Relaxed structures: GeSi3

In GeSi3, every Ge atom was replaced by C or Sn. Each began in the structure of GeSi3, and the atoms and the lattice relaxed within its symmetry.

GeSi3 (R3m), relaxed in PBEsol (VASP):
{"group": "R3m", "cell": {"a": 3.88, "c": 19.002}, "sites": [["Ge", "3a", 0, 0, 0.75], ["Si", "3a", 0, 0, 0.1263], ["Si", "3a", 0, 0, 0.25], ["Si", "3a", 0, 0, 0.6236]]}

GeSi3 (R3m), relaxed in LDA (Quantum ESPRESSO):
{"group": "R3m", "cell": {"a": 3.853, "c": 18.867}, "sites": [["Ge", "3a", 0, 0, 0.25], ["Si", "3a", 0, 0, 0.3763], ["Si", "3a", 0, 0, 0.75], ["Si", "3a", 0, 0, 0.8737]]}

GeSi3 (R3m), relaxed in TPSS (VASP):
{"group": "R3m", "cell": {"a": 3.903, "c": 19.116}, "sites": [["Ge", "3a", 0, 0, 0.25], ["Si", "3a", 0, 0, 0.3768], ["Si", "3a", 0, 0, 0.75], ["Si", "3a", 0, 0, 0.8732]]}

CSi3 (R3m), relaxed in PBEsol (VASP):
{"group": "R3m", "cell": {"a": 3.295, "c": 18.057}, "sites": [["C", "3a", 0, 0, 0.7495], ["Si", "3a", 0, 0, 0.1133], ["Si", "3a", 0, 0, 0.2432], ["Si", "3a", 0, 0, 0.644]]}

CSi3 (R3m), relaxed in LDA (Quantum ESPRESSO):
{"group": "R3m", "cell": {"a": 3.273, "c": 17.94}, "sites": [["C", "3a", 0, 0, 0.2506], ["Si", "3a", 0, 0, 0.356], ["Si", "3a", 0, 0, 0.7567], ["Si", "3a", 0, 0, 0.8867]]}

SnSi3 (R3m), relaxed in PBEsol (VASP):
{"group": "R3m", "cell": {"a": 4.033, "c": 19.862}, "sites": [["Si", "3a", 0, 0, 0.3812], ["Si", "3a", 0, 0, 0.7501], ["Si", "3a", 0, 0, 0.8681], ["Sn", "3a", 0, 0, 0.2506]]}

SnSi3 (R3m), relaxed in LDA (Quantum ESPRESSO):
{"group": "R3m", "cell": {"a": 4.006, "c": 19.718}, "sites": [["Si", "3a", 0, 0, 0.3811], ["Si", "3a", 0, 0, 0.7501], ["Si", "3a", 0, 0, 0.8681], ["Sn", "3a", 0, 0, 0.2506]]}

SnSi3 (R3m), relaxed in TPSS (VASP):
{"group": "R3m", "cell": {"a": 4.058, "c": 20.023}, "sites": [["Si", "3a", 0, 0, 0.3814], ["Si", "3a", 0, 0, 0.7504], ["Si", "3a", 0, 0, 0.8677], ["Sn", "3a", 0, 0, 0.2505]]}

SnSi3 (R3m), held on the lattice of GeSi3, relaxed in PBEsol (VASP):
{"group": "R3m", "cell": {"a": 3.88, "c": 19.0}, "sites": [["Si", "3a", 0, 0, 0.3822], ["Si", "3a", 0, 0, 0.7487], ["Si", "3a", 0, 0, 0.8674], ["Sn", "3a", 0, 0, 0.2516]]}

SnSi3 (R3m), held on the lattice of GeSi3, relaxed in LDA (Quantum ESPRESSO):
{"group": "R3m", "cell": {"a": 3.853, "c": 18.865}, "sites": [["Si", "3a", 0, 0, 0.1325], ["Si", "3a", 0, 0, 0.2513], ["Si", "3a", 0, 0, 0.6178], ["Sn", "3a", 0, 0, 0.7484]]}
